Relaxed structures: Li3ClI2

Films of Li3ClI2 with (100) faces were cut to different thicknesses. Each has the bulk's composition, and bare surfaces. Indices refer to the conventional cell of the ordered crystal (Imm2). The in-plane lattice was held at the bulk's, and all atoms relaxed.

The (100) surface of Li3ClI2 (Imm2), 4.3 Å film, relaxed in HSE06:
12
Lattice="13.0345 0 0 0 6.0232 0 0 0 15.144" pbc="T T F"
I 4.131 1.53 6.057
I 8.904 1.53 6.057
Li 6.517 2.54 6.723
Cl 0 1.481 7.293
Li 2.073 2.335 7.59
Li 10.962 2.335 7.59
Li 4.444 5.347 7.554
Li 8.59 5.347 7.554
Cl 6.517 4.492 7.851
Li 0 5.552 8.421
I 2.386 4.542 9.087
I 10.648 4.542 9.087

The (100) surface of Li3ClI2 (Imm2), 4.3 Å film, relaxed in PBEsol:
12
Lattice="12.9352 0 0 0 5.9318 0 0 0 15.144" pbc="T T F"
I 4.056 1.677 6.14
I 8.879 1.677 6.14
Li 6.468 2.395 7.036
Li 4.334 5.085 7.157
Li 8.601 5.085 7.157
Cl 0 1.586 7.42
Cl 6.468 4.552 7.724
Li 2.134 2.119 7.987
Li 10.801 2.119 7.987
Li 0 5.361 8.108
I 2.411 4.643 9.004
I 10.524 4.643 9.004

The (100) surface of Li3ClI2 (Imm2), 4.3 Å film, relaxed in r2SCAN:
12
Lattice="13.0688 0 0 0 5.9907 0 0 0 15.144" pbc="T T F"
I 4.11 1.636 6.087
I 8.958 1.636 6.087
Li 6.534 2.448 6.912
Li 4.403 5.201 7.287
Li 8.665 5.201 7.287
Cl 0 1.556 7.38
Cl 6.534 4.551 7.763
Li 2.131 2.206 7.857
Li 10.938 2.206 7.857
Li 0 5.443 8.232
I 2.424 4.632 9.057
I 10.645 4.632 9.057

The (100) surface of Li3ClI2 (Imm2), 6.4 Å film, relaxed in HSE06:
18
Lattice="13.0345 0 0 0 6.0232 0 0 0 17.2879" pbc="T T F"
I 4.392 1.259 6.324
I 8.643 1.259 6.324
Cl 0 1.308 6.683
Li 2.004 2.359 6.789
Li 11.031 2.359 6.789
Li 6.517 2.796 6.885
Li 0 0.03 8.644
I 2.184 4.34 8.644
Cl 6.517 4.349 8.644
I 10.851 4.34 8.644
Li 4.561 5.779 8.644
Li 8.473 5.779 8.644
Li 6.517 2.796 10.403
Li 2.004 2.359 10.499
Li 11.031 2.359 10.499
Cl 0 1.308 10.605
I 4.392 1.259 10.964
I 8.643 1.259 10.964

The (100) surface of Li3ClI2 (Imm2), 6.4 Å film, relaxed in PBEsol:
18
Lattice="12.9352 0 0 0 5.9318 0 0 0 17.2879" pbc="T T F"
I 4.37 1.22 6.32
I 8.565 1.22 6.32
Cl 0 1.268 6.674
Li 1.996 2.321 6.793
Li 10.939 2.321 6.793
Li 6.468 2.777 6.879
Li 0 0.035 8.644
I 2.176 4.284 8.644
Cl 6.468 4.3 8.644
I 10.759 4.284 8.644
Li 4.534 5.714 8.644
Li 8.401 5.714 8.644
Li 6.468 2.777 10.409
Li 1.996 2.321 10.495
Li 10.939 2.321 10.495
Cl 0 1.268 10.614
I 4.37 1.22 10.968
I 8.565 1.22 10.968

The (100) surface of Li3ClI2 (Imm2), 6.4 Å film, relaxed in r2SCAN:
18
Lattice="13.0688 0 0 0 5.9907 0 0 0 17.2879" pbc="T T F"
I 4.405 1.242 6.306
I 8.663 1.242 6.306
Cl 0 1.291 6.673
Li 2.01 2.347 6.769
Li 11.059 2.347 6.769
Li 6.534 2.799 6.856
Li 0 0.03 8.644
I 2.19 4.318 8.644
Cl 6.534 4.33 8.644
I 10.879 4.318 8.644
Li 4.575 5.755 8.644
Li 8.494 5.755 8.644
Li 6.534 2.799 10.432
Li 2.01 2.347 10.519
Li 11.059 2.347 10.519
Cl 0 1.291 10.615
I 4.405 1.242 10.982
I 8.663 1.242 10.982

The (100) surface of Li3ClI2 (Imm2), 8.6 Å film, relaxed in HSE06:
24
Lattice="13.0345 0 0 0 6.0232 0 0 0 19.4319" pbc="T T F"
I 4.367 1.251 6.223
I 8.668 1.251 6.223
Cl 0 1.296 6.793
Li 2.013 2.322 6.889
Li 11.021 2.322 6.889
Li 6.517 2.686 6.942
Li 4.548 5.698 8.452
Li 8.486 5.698 8.452
Cl 6.517 4.325 8.606
Li 0 0.055 8.737
I 2.15 4.323 8.712
I 10.885 4.323 8.712
I 4.367 1.311 10.72
I 8.667 1.311 10.72
Li 6.517 3.066 10.695
Cl 0 1.313 10.826
Li 1.969 2.686 10.98
Li 11.065 2.686 10.98
Li 4.504 5.334 12.542
Li 8.531 5.334 12.542
Li 0 5.697 12.49
Cl 6.517 4.307 12.639
I 2.151 4.263 13.209
I 10.884 4.263 13.209

The (100) surface of Li3ClI2 (Imm2), 8.6 Å film, relaxed in PBEsol:
24
Lattice="12.9352 0 0 0 5.9318 0 0 0 19.4319" pbc="T T F"
I 4.341 1.209 6.225
I 8.594 1.209 6.225
Cl 0 1.259 6.779
Li 2.006 2.284 6.908
Li 10.929 2.284 6.908
Li 6.468 2.648 6.961
Li 4.515 5.62 8.462
Li 8.42 5.62 8.462
Cl 6.468 4.269 8.627
Li 0 0.07 8.742
I 2.133 4.269 8.731
I 10.802 4.269 8.731
I 4.334 1.303 10.701
I 8.601 1.303 10.701
Li 6.468 3.036 10.69
Cl 0 1.303 10.805
Li 1.952 2.654 10.97
Li 10.983 2.654 10.97
Li 4.462 5.25 12.524
Li 8.474 5.25 12.524
Li 0 5.614 12.471
Cl 6.468 4.225 12.652
I 2.126 4.175 13.206
I 10.809 4.175 13.206

The (100) surface of Li3ClI2 (Imm2), 8.6 Å film, relaxed in r2SCAN:
24
Lattice="13.0688 0 0 0 5.9907 0 0 0 19.4319" pbc="T T F"
I 4.379 1.232 6.203
I 8.69 1.232 6.203
Cl 0 1.28 6.776
Li 2.017 2.313 6.862
Li 11.051 2.313 6.862
Li 6.534 2.683 6.911
Li 4.559 5.668 8.454
Li 8.509 5.668 8.454
Cl 6.534 4.303 8.607
Li 0 0.061 8.739
I 2.152 4.302 8.709
I 10.917 4.302 8.709
I 4.383 1.306 10.723
I 8.686 1.306 10.723
Li 6.534 3.057 10.693
Cl 0 1.308 10.825
Li 1.975 2.673 10.978
Li 11.094 2.673 10.978
Li 0 5.678 12.521
Li 4.517 5.309 12.57
Li 8.552 5.309 12.57
Cl 6.534 4.275 12.656
I 2.156 4.227 13.229
I 10.913 4.227 13.229
